Relaxed structures: Nb3MoCN2

Films of Nb3MoCN2 were cut with (010) or (100) faces. Each has the bulk's composition, and bare surfaces. Indices refer to the conventional cell of the ordered crystal (Immm). On the tetragonal axes of the simpler crystal in which Nb and Mo aren't told apart, (010) is of the type {100} and (100) is of the type {100}. The in-plane lattice was held at the bulk's, and all atoms relaxed.

The (010) surface of Nb3MoCN2 (Immm), 10.9 Å film, relaxed in r2SCAN:
35
Lattice="8.5581 0 0 0 4.3823 0 0 0 21.7403" pbc="T T F"
C 4.279 2.191 6.3
N 2.097 0 6.368
N 6.461 0 6.368
Mo 4.279 0 6.55
Nb 0 0 6.58
Nb 2.217 2.191 6.637
Nb 6.342 2.191 6.637
C 0 0 8.631
Nb 2.201 0 8.631
Nb 6.357 0 8.631
Mo 0 2.191 8.704
N 2.128 2.191 8.701
Nb 4.279 2.191 8.668
N 6.43 2.191 8.701
Nb 0 0 10.87
N 2.14 0 10.87
Mo 4.279 0 10.87
N 6.418 0 10.87
Nb 2.104 2.191 10.87
C 4.279 2.191 10.87
Nb 6.454 2.191 10.87
Mo 0 2.191 13.036
N 2.128 2.191 13.039
N 6.43 2.191 13.039
C 0 0 13.109
Nb 2.201 0 13.109
Nb 6.357 0 13.109
Nb 4.279 2.191 13.072
Nb 2.217 2.191 15.103
Nb 6.342 2.191 15.103
Nb 0 0 15.161
Mo 4.279 0 15.191
N 2.097 0 15.372
N 6.461 0 15.372
C 4.279 2.191 15.44

The (010) surface of Nb3MoCN2 (Immm), 10.9 Å film, relaxed in PBEsol:
35
Lattice="8.516 0 0 0 4.35 0 0 0 21.7403" pbc="T T F"
C 4.258 2.175 6.347
N 2.103 0 6.394
N 6.413 0 6.394
Nb 0 0 6.606
Mo 4.258 0 6.577
Nb 2.2 2.175 6.662
Nb 6.316 2.175 6.662
C 0 0 8.655
Nb 2.158 0 8.658
Nb 6.358 0 8.658
Mo 0 2.175 8.711
N 2.117 2.175 8.711
Nb 4.258 2.175 8.679
N 6.399 2.175 8.711
Nb 0 0 10.87
N 2.134 0 10.87
Mo 4.258 0 10.87
N 6.382 0 10.87
Nb 2.119 2.175 10.87
C 4.258 2.175 10.87
Nb 6.397 2.175 10.87
Mo 0 2.175 13.029
N 2.117 2.175 13.029
N 6.399 2.175 13.029
C 0 0 13.085
Nb 2.158 0 13.082
Nb 6.358 0 13.082
Nb 4.258 2.175 13.061
Nb 0 0 15.135
Nb 2.2 2.175 15.078
Nb 6.316 2.175 15.078
Mo 4.258 0 15.163
N 2.103 0 15.346
N 6.413 0 15.346
C 4.258 2.175 15.393
